Relaxed structures: TaSiC2

The amount of V in TaSiC2 was varied, by putting it in place of one Ta atom (site 1 of 3) in cells of 36 and 24 atoms. In each cell the atoms and the lattice relaxed.

V substituting for Ta (site 1 of 3) in TaSiC2 (P3m1), 11.1% V, relaxed in PBE (VASP):
{"group": "P31m", "cell": {"a": 5.55, "c": 16.494}, "sites": [["C", "1a", 0, 0, 0.0589], ["C", "1a", 0, 0, 0.6991], ["C", "2b", "1/3", "2/3", 0.0592], ["C", "2b", "1/3", "2/3", 0.6978], ["C", "3c", 0, 0.3327, 0.5476], ["C", "3c", 0, 0.3332, 0.2106], ["C", "3c", 0, 0.6667, 0.3629], ["C", "3c", 0, 0.6859, 0.8746], ["Si", "1a", 0, 0, 0.1747], ["Si", "2b", "1/3", "2/3", 0.1747], ["Si", "3c", 0, 0.3322, 0.6671], ["Si", "3c", 0, 0.3333, 0.3276], ["Ta", "2b", "1/3", "2/3", 0.83], ["Ta", "3c", 0, 0.6661, 0.4939], ["Ta", "3c", 0, 0.6666, 0.0012], ["V", "1a", 0, 0, 0.826]]}

V substituting for Ta (site 1 of 3) in TaSiC2 (P3m1), 16.7% V, relaxed in PBE (VASP):
24
Lattice="3.1994 0 0 -1.5997 -2.7707 0 0 0 -32.888" pbc="T T T"
C 1.6 -0.924 -32.03
Si 1.6 -0.924 -30.121
C 0 -1.847 -29.529
Si 0 -1.847 -27.598
C 0 0 -27.018
Ta 0 0 -24.854
C 0 -1.847 -23.968
Si 0 -1.847 -22.002
C 1.6 -0.924 -21.484
Ta 1.6 -0.924 -19.295
C 0 0 -18.429
Ta 0 0 -16.35
C 1.6 -0.924 -15.387
Si 1.6 -0.924 -13.483
C 0 -1.847 -12.889
Si 0 -1.847 -10.959
C 0 0 -10.377
Ta 0 0 -8.217
C 0 -1.847 -7.323
Si 0 -1.847 -5.348
C 1.6 -0.924 -4.844
V 1.6 -0.924 -2.781
C 0 0 -2.182
Ta 0 0 -0.092

V substituting for Ta (site 1 of 3) in TaSiC2 (P3m1), 16.7% V, relaxed in PBEsol (GPAW):
24
Lattice="3.1791 0 0 -1.5895 -2.7531 0 0 0 -32.654" pbc="T T T"
C 1.59 -0.918 -31.812
Si 1.59 -0.918 -29.911
C 0 -1.835 -29.321
Si 0 -1.835 -27.398
C 0 0 -26.82
Ta 0 0 -24.678
C 0 -1.835 -23.798
Si 0 -1.835 -21.841
C 1.59 -0.918 -21.326
Ta 1.59 -0.918 -19.161
C 0 0 -18.302
Ta 0 0 -16.241
C 1.59 -0.918 -15.285
Si 1.59 -0.918 -13.387
C 0 -1.835 -12.796
Si 0 -1.835 -10.875
C 0 0 -10.295
Ta 0 0 -8.157
C 0 -1.835 -7.268
Si 0 -1.835 -5.302
C 1.59 -0.918 -4.801
V 1.59 -0.918 -2.76
C 0 0 -2.173
Ta 0 0 -0.101
